Relaxed structures: TaMn4Zn

One point defect at a time was put into TaMn4Zn: Mn-on-Zn antisite; Zn-on-Ta antisite. The perfect cell has 24 atoms. Its lattice was held, and the atoms relaxed.

TaMn4Zn (F-43m), spin-polarized, relaxed in PBEsol:
{"group": "F-43m", "cell": {"a": 6.622}, "sites": [["Mn", "16e", 0.1239, 0.1239, 0.6239], ["Ta", "4a", 0, 0, 0], ["Zn", "4c", 0.25, 0.25, 0.25]]}

TaMn4Zn (F-43m), spin-polarized, relaxed in r2SCAN (doubtful):
{"group": "F-43m", "cell": {"a": 6.685}, "sites": [["Mn", "16e", 0.1237, 0.1237, 0.6237], ["Ta", "4a", 0, 0, 0], ["Zn", "4c", 0.25, 0.25, 0.25]]}

A neutral Mn-on-Zn antisite in TaMn4Zn (F-43m), 24-atom cell, spin-polarized, relaxed in PBEsol (doubtful):
{"group": "P-43m", "cell": {"a": 6.622}, "sites": [["Mn", "1b", 0.5, 0.5, 0.5], ["Mn", "4e", 0.1272, 0.1272, 0.8728], ["Mn", "12i", 0.1265, 0.3741, 0.6259], ["Ta", "4e", 0.251, 0.251, 0.251], ["Zn", "3d", 0, 0, 0.5]]}

A neutral Mn-on-Zn antisite in TaMn4Zn (F-43m), 24-atom cell, spin-polarized, relaxed in r2SCAN (doubtful):
{"group": "P-43m", "cell": {"a": 6.685}, "sites": [["Mn", "1b", 0.5, 0.5, 0.5], ["Mn", "4e", 0.1288, 0.1288, 0.8712], ["Mn", "12i", 0.1306, 0.3765, 0.6235], ["Ta", "4e", 0.2508, 0.2508, 0.2508], ["Zn", "3d", 0, 0, 0.5]]}

A neutral Zn-on-Ta antisite in TaMn4Zn (F-43m), 24-atom cell, spin-polarized, relaxed in PBEsol:
{"group": "P-43m", "cell": {"a": 6.622}, "sites": [["Mn", "4e", 0.3774, 0.3774, 0.6226], ["Mn", "12i", 0.1237, 0.1237, 0.6257], ["Ta", "3c", 0, 0.5, 0.5], ["Zn", "1a", 0, 0, 0], ["Zn", "4e", 0.2489, 0.2489, 0.2489]]}

A neutral Zn-on-Ta antisite in TaMn4Zn (F-43m), 24-atom cell, spin-polarized, relaxed in r2SCAN (doubtful):
{"group": "P-43m", "cell": {"a": 6.685}, "sites": [["Mn", "4e", 0.3759, 0.3759, 0.6241], ["Mn", "12i", 0.1237, 0.1237, 0.6256], ["Ta", "3c", 0, 0.5, 0.5], ["Zn", "1a", 0, 0, 0], ["Zn", "4e", 0.2501, 0.2501, 0.2501]]}
